Relaxed structures: HfZrO4

One point defect at a time was put into HfZrO4: O vacancy (site 3 of 4); Hf-on-Zr antisite; Hf vacancy. The perfect cell has 48 atoms. Its lattice was held, and the atoms relaxed.

A neutral O vacancy (site 3 of 4) in HfZrO4 (Pmmn), 48-atom cell, relaxed in PBEsol (VASP):
{"group": "Fmm2", "cell": {"a": 7.139, "b": 14.276, "c": 20.616}, "sites": [["Hf", "8b", 0.25, 0.25, 0.188], ["Hf", "8c", 0, 0.1213, 0.8147], ["Hf", "8c", 0, 0.1241, 0.3092], ["Hf", "8d", 0.2476, 0, 0.6881], ["O", "4a", 0, 0, 0.1125], ["O", "4a", 0, 0, 0.2369], ["O", "4a", 0, 0, 0.363], ["O", "4a", 0, 0, 0.4901], ["O", "4a", 0, 0, 0.6166], ["O", "4a", 0, 0, 0.7424], ["O", "4a", 0, 0, 0.9854], ["O", "8c", 0, 0.244, 0.362], ["O", "8c", 0, 0.2475, 0.2372], ["O", "8c", 0, 0.2496, 0.9877], ["O", "8c", 0, 0.25, 0.1135], ["O", "16e", 0.2283, 0.1232, 0.8862], ["O", "16e", 0.249, 0.1257, 0.5118], ["O", "16e", 0.2492, 0.1245, 0.7619], ["O", "16e", 0.2497, 0.1248, 0.6379], ["Zr", "8b", 0.25, 0.25, 0.4364], ["Zr", "8c", 0, 0.1247, 0.5632], ["Zr", "8c", 0, 0.1258, 0.0624], ["Zr", "8d", 0.2495, 0, 0.4375]]}

A neutral Hf-on-Zr antisite in HfZrO4 (Pmmn), 48-atom cell, relaxed in PBEsol (VASP):
{"group": "Fmm2", "cell": {"a": 7.139, "b": 14.276, "c": 20.616}, "sites": [["Hf", "4a", 0, 0, 0.187], ["Hf", "4a", 0, 0, 0.4379], ["Hf", "4a", 0, 0, 0.9379], ["Hf", "8c", 0, 0.25, 0.9379], ["Hf", "16e", 0.25, 0.1248, 0.5622], ["O", "8b", 0.25, 0.25, 0.1121], ["O", "8b", 0.25, 0.25, 0.2381], ["O", "8b", 0.25, 0.25, 0.3639], ["O", "8b", 0.25, 0.25, 0.488], ["O", "8c", 0, 0.1243, 0.1365], ["O", "8c", 0, 0.1244, 0.2616], ["O", "8c", 0, 0.1244, 0.7619], ["O", "8c", 0, 0.1248, 0.512], ["O", "8c", 0, 0.1249, 0.636], ["O", "8c", 0, 0.125, 0.3878], ["O", "8c", 0, 0.125, 0.888], ["O", "8c", 0, 0.1251, 0.0122], ["O", "8d", 0.2483, 0, 0.2376], ["O", "8d", 0.2483, 0, 0.1123], ["O", "8d", 0.2498, 0, 0.864], ["O", "8d", 0.25, 0, 0.9881], ["Zr", "4a", 0, 0, 0.6874], ["Zr", "8c", 0, 0.2498, 0.187], ["Zr", "16e", 0.2497, 0.1249, 0.3128]]}

A neutral Hf vacancy in HfZrO4 (Pmmn), 48-atom cell, relaxed in PBEsol (VASP):
{"group": "Fmm2", "cell": {"a": 7.139, "b": 14.276, "c": 20.616}, "sites": [["Hf", "4a", 0, 0, 0.9344], ["Hf", "8c", 0, 0.2452, 0.4391], ["Hf", "16e", 0.2464, 0.1225, 0.5621], ["O", "8b", 0.25, 0.25, 0.1125], ["O", "8b", 0.25, 0.25, 0.2383], ["O", "8b", 0.25, 0.25, 0.3646], ["O", "8b", 0.25, 0.25, 0.4888], ["O", "8c", 0, 0.1241, 0.1341], ["O", "8c", 0, 0.1244, 0.7605], ["O", "8c", 0, 0.1245, 0.2582], ["O", "8c", 0, 0.1245, 0.6349], ["O", "8c", 0, 0.1287, 0.8874], ["O", "8c", 0, 0.1298, 0.0115], ["O", "8c", 0, 0.1322, 0.5116], ["O", "8c", 0, 0.1327, 0.3786], ["O", "8d", 0.2279, 0, 0.9977], ["O", "8d", 0.23, 0, 0.8641], ["O", "8d", 0.2464, 0, 0.617], ["O", "8d", 0.2482, 0, 0.2405], ["Zr", "4a", 0, 0, 0.1869], ["Zr", "4a", 0, 0, 0.6892], ["Zr", "8c", 0, 0.2493, 0.1861], ["Zr", "16e", 0.2479, 0.1234, 0.313]]}
